Relaxed structures: NaMgCuF6

One point defect at a time was put into NaMgCuF6: F vacancy; Cu interstitial; H interstitial. The perfect cell has 27 atoms. Its lattice was held, and the atoms relaxed.

NaMgCuF6 (P312), spin-polarized, relaxed in r2SCAN:
{"group": "P312", "cell": {"a": 5.11, "c": 4.857}, "sites": [["Cu", "1d", "1/3", "2/3", 0.5], ["F", "6l", 0.0133, 0.3693, 0.2853], ["Mg", "1f", "2/3", "1/3", 0.5], ["Na", "1a", 0, 0, 0]]}

NaMgCuF6 (P312), spin-polarized, relaxed in PBEsol:
{"group": "P312", "cell": {"a": 5.131, "c": 4.954}, "sites": [["Cu", "1d", "1/3", "2/3", 0.5], ["F", "6l", 0.0127, 0.3698, 0.2876], ["Mg", "1f", "2/3", "1/3", 0.5], ["Na", "1a", 0, 0, 0]]}

NaMgCuF6 (P312), spin-polarized, relaxed in r2SCAN+rVV10:
{"group": "P312", "cell": {"a": 5.095, "c": 4.777}, "sites": [["Cu", "1d", "1/3", "2/3", 0.5], ["F", "6l", 0.013, 0.3687, 0.282], ["Mg", "1f", "2/3", "1/3", 0.5], ["Na", "1a", 0, 0, 0]]}

A neutral F vacancy in NaMgCuF6 (P312), 27-atom cell, spin-polarized, relaxed in r2SCAN:
26
Lattice="2.5549 -4.4252 -4.8566 -5.1098 0 -4.8566 2.5549 4.4252 -4.8566" pbc="T T T"
F -1.559 2.67 -11.281
F -1.72 -2.805 -11.086
F 0.921 -1.459 -11.121
F 3.294 -0.037 -11.125
Na -2.391 4.19 -9.883
Na -0.001 0.069 -9.713
F -0.905 -1.566 -8.394
F 1.702 -2.787 -8.343
F -3.223 -0.042 -8.326
F 1.892 -0.035 -8.342
F -0.908 1.67 -8.316
F 1.554 2.769 -8.288
Mg 0.017 -2.929 -7.332
Cu 2.569 -1.487 -7.299
Cu -2.441 -1.425 -7.286
Cu -0.052 2.987 -7.269
Mg -2.558 1.471 -7.221
Mg 2.339 1.404 -7.126
F -1.648 -2.834 -6.311
F 3.277 -0.056 -6.263
F 0.989 -1.559 -6.247
F -1.864 0.134 -6.053
F 0.74 1.67 -6.133
Na -0.047 -0.035 -4.79
F -3.254 -0.046 -3.506
F 1.603 2.859 -3.466

A neutral F vacancy in NaMgCuF6 (P312), 27-atom cell, spin-polarized, relaxed in PBEsol:
26
Lattice="2.5655 -4.4436 -4.9539 -5.131 0 -4.9539 2.5655 4.4436 -4.9539" pbc="T T T"
F -1.551 2.675 -11.528
F 3.302 -0.035 -11.356
F -1.72 -2.822 -11.32
F 0.92 -1.475 -11.347
Na -2.395 4.189 -10.089
Na 0.001 0.062 -9.909
F 1.698 -2.799 -8.508
F -0.927 -1.575 -8.534
F -3.217 -0.056 -8.469
F 1.906 -0.023 -8.512
F -0.916 1.671 -8.463
F 1.567 2.781 -8.443
Mg 0.026 -2.949 -7.475
Cu 2.578 -1.491 -7.451
Cu -2.436 -1.411 -7.405
Mg -2.574 1.492 -7.368
Cu -0.052 2.999 -7.413
Mg 2.34 1.406 -7.279
F -1.648 -2.821 -6.437
F 0.985 -1.563 -6.393
F 3.291 -0.047 -6.405
F 0.755 1.672 -6.256
F -1.9 0.116 -6.188
Na -0.055 -0.028 -4.888
F -3.271 -0.031 -3.568
F 1.612 2.862 -3.532

A neutral F vacancy in NaMgCuF6 (P312), 27-atom cell, spin-polarized, relaxed in r2SCAN+rVV10:
26
Lattice="2.5475 -4.4124 -4.7771 -5.095 0 -4.7771 2.5475 4.4124 -4.7771" pbc="T T T"
F -1.556 2.673 -11.083
F -1.716 -2.801 -10.887
F 0.917 -1.457 -10.922
F 3.286 -0.035 -10.927
Na -2.4 4.191 -9.712
Na 0.002 0.074 -9.55
F -0.9 -1.56 -8.274
F -3.216 -0.038 -8.211
F 1.885 -0.035 -8.22
F -0.907 1.666 -8.196
F 1.551 2.76 -8.169
Mg 0.016 -2.921 -7.214
Cu 2.562 -1.484 -7.178
Cu -2.439 -1.424 -7.176
Mg -2.551 1.465 -7.102
Cu -0.052 2.977 -7.15
Mg 2.338 1.402 -7.007
F -1.648 -2.831 -6.201
F 0.986 -1.558 -6.126
F 3.275 -0.054 -6.147
F 0.738 1.661 -6.018
F -1.851 0.128 -5.946
Na -0.04 -0.042 -4.71
F -3.248 -0.046 -3.463
F -0.851 1.631 -3.445
F 1.6 2.851 -3.423

A neutral Cu interstitial in NaMgCuF6 (P312), 27-atom cell, spin-polarized, relaxed in r2SCAN:
{"group": "R3", "cell": {"a": 8.85, "c": 14.57}, "sites": [["Cu", "3a", 0, 0, 0.6487], ["Cu", "9b", 0.0285, 0.6725, 0.1682], ["F", "9b", 0.0601, 0.851, 0.9009], ["F", "9b", 0.0878, 0.1953, 0.2595], ["F", "9b", 0.1019, 0.8918, 0.5778], ["F", "9b", 0.188, 0.7324, 0.7653], ["F", "9b", 0.1922, 0.092, 0.7369], ["F", "9b", 0.2151, 0.1099, 0.4242], ["Mg", "3a", 0, 0, 0.1683], ["Mg", "3a", 0, 0, 0.3542], ["Mg", "3a", 0, 0, 0.8331], ["Na", "9b", 0.0027, 0.287, 0.9991]]}

A neutral Cu interstitial in NaMgCuF6 (P312), 27-atom cell, spin-polarized, relaxed in PBEsol:
{"group": "R3", "cell": {"a": 8.887, "c": 14.862}, "sites": [["Cu", "3a", 0, 0, 0.9808], ["Cu", "9b", 0.0285, 0.6718, 0.5015], ["F", "9b", 0.0583, 0.851, 0.2323], ["F", "9b", 0.0884, 0.195, 0.5945], ["F", "9b", 0.102, 0.8907, 0.9097], ["F", "9b", 0.1875, 0.7306, 0.1012], ["F", "9b", 0.1926, 0.0942, 0.0692], ["F", "9b", 0.216, 0.1116, 0.7577], ["Mg", "3a", 0, 0, 0.1626], ["Mg", "3a", 0, 0, 0.5051], ["Mg", "3a", 0, 0, 0.6886], ["Na", "9b", 0.0016, 0.2846, 0.3325]]}

A neutral Cu interstitial in NaMgCuF6 (P312), 27-atom cell, spin-polarized, relaxed in r2SCAN+rVV10:
{"group": "R3", "cell": {"a": 8.825, "c": 14.331}, "sites": [["Cu", "3a", 0, 0, 0.6485], ["Cu", "9b", 0.0263, 0.6715, 0.1679], ["F", "9b", 0.0628, 0.8521, 0.9029], ["F", "9b", 0.0894, 0.196, 0.2587], ["F", "9b", 0.1037, 0.8924, 0.5772], ["F", "9b", 0.1887, 0.7347, 0.7634], ["F", "9b", 0.1936, 0.0949, 0.7382], ["F", "9b", 0.2158, 0.1098, 0.4243], ["Mg", "3a", 0, 0, 0.1659], ["Mg", "3a", 0, 0, 0.3544], ["Mg", "3a", 0, 0, 0.8354], ["Na", "9b", 0.0022, 0.2907, 0.9992]]}

A neutral H interstitial in NaMgCuF6 (P312), 27-atom cell, spin-polarized, relaxed in r2SCAN:
28
Lattice="2.5549 -4.4252 -4.8566 -5.1098 0 -4.8566 2.5549 4.4252 -4.8566" pbc="T T T"
F -1.611 -2.779 -11.213
F -1.751 -0.094 -11.148
F 3.236 -0.063 -11.079
F -1.55 2.847 -11.079
Na -2.465 -4.269 -9.799
Na 0.037 -0.026 -9.716
F 1.668 -2.784 -8.357
F -3.249 -0.091 -8.35
F -0.972 -1.572 -8.333
F 1.811 -0.025 -8.271
F -0.806 1.554 -8.286
F 1.593 2.767 -8.215
Mg 0.004 -2.958 -7.29
Cu -2.537 -1.491 -7.287
Cu 2.513 -1.469 -7.279
Mg -2.504 1.428 -7.327
Cu -0.04 2.977 -7.303
Mg 2.619 1.442 -7.246
F -1.636 2.86 -6.303
F -1.681 -2.803 -6.24
F 0.906 -1.636 -6.163
F -1.836 -0.077 -6.244
F 1.094 1.636 -5.835
H 1.359 2.15 -4.862
Na -0.098 -0.177 -4.773
F 1.669 2.655 -3.865
F -3.249 0.033 -3.564
F 1.698 -2.805 -3.473

A neutral H interstitial in NaMgCuF6 (P312), 27-atom cell, spin-polarized, relaxed in PBEsol:
28
Lattice="2.5655 -4.4436 -4.9539 -5.131 0 -4.9539 2.5655 4.4436 -4.9539" pbc="T T T"
F -1.615 -2.788 -11.465
F -1.761 -0.102 -11.38
F 3.236 -0.064 -11.311
F -1.555 2.859 -11.306
Na -2.457 -4.261 -9.992
Na 0.043 -0.032 -9.91
F 1.667 -2.782 -8.512
F -0.979 -1.589 -8.493
F -3.261 -0.094 -8.514
F 1.817 -0.019 -8.413
F -0.8 1.566 -8.441
F 1.6 2.779 -8.354
Mg -2.516 1.434 -7.497
Mg 0.001 -2.97 -7.434
Cu -2.55 -1.497 -7.433
Cu 2.518 -1.472 -7.425
Mg 2.625 1.45 -7.368
Cu -0.04 2.99 -7.444
F -1.647 2.869 -6.454
F -1.684 -2.811 -6.374
F -1.848 -0.067 -6.391
F 0.912 -1.657 -6.291
F 1.103 1.647 -5.949
H 1.369 2.163 -4.956
Na -0.11 -0.199 -4.874
F 1.681 2.655 -3.959
F -3.247 0.03 -3.624
F 1.693 -2.819 -3.522

A neutral H interstitial in NaMgCuF6 (P312), 27-atom cell, spin-polarized, relaxed in r2SCAN+rVV10:
28
Lattice="2.5475 -4.4124 -4.7771 -5.095 0 -4.7771 2.5475 4.4124 -4.7771" pbc="T T T"
F -1.608 -2.772 -11
F -1.745 -0.088 -10.952
F 3.235 -0.065 -10.886
F -1.552 2.836 -10.886
Na -2.468 -4.272 -9.636
Na 0.035 -0.023 -9.557
F 1.67 -2.782 -8.235
F -0.966 -1.562 -8.21
F -3.242 -0.083 -8.223
F 1.808 -0.029 -8.156
F -0.811 1.546 -8.164
F 1.588 2.757 -8.107
Mg 0.006 -2.95 -7.173
Cu -2.529 -1.486 -7.167
Cu 2.511 -1.467 -7.158
Mg -2.496 1.425 -7.191
Cu -0.039 2.967 -7.19
Mg 2.612 1.437 -7.141
F -1.628 2.853 -6.178
F -1.675 -2.799 -6.125
F 0.904 -1.627 -6.051
F -1.828 -0.079 -6.122
F 1.083 1.622 -5.744
H 1.348 2.144 -4.784
Na -0.088 -0.165 -4.696
F 1.661 2.661 -3.787
F -3.244 0.036 -3.523
F 1.697 -2.796 -3.437
